Relaxed structures: Co2PBr

The amount of Fe in Co2PBr was varied, by putting it in place of one Co atom in cells of 36, 16 and 8 atoms. In each cell the atoms and the lattice relaxed.

Fe substituting for Co in Co2PBr (P-6m2), 25% Fe, spin-polarized, relaxed in PBE (Quantum ESPRESSO) (doubtful):
8
Lattice="3.2823 0 0 -1.6411 2.8425 0 0 0 12.7022" pbc="T T T"
Co 1.641 0.948 1.177
Br 0 1.895 3.159
Fe 1.641 0.948 5.125
P 0 0 6.436
Co 1.641 0.948 7.57
Br 0 1.895 9.538
Co 1.641 0.948 11.476
P 0 0 12.679
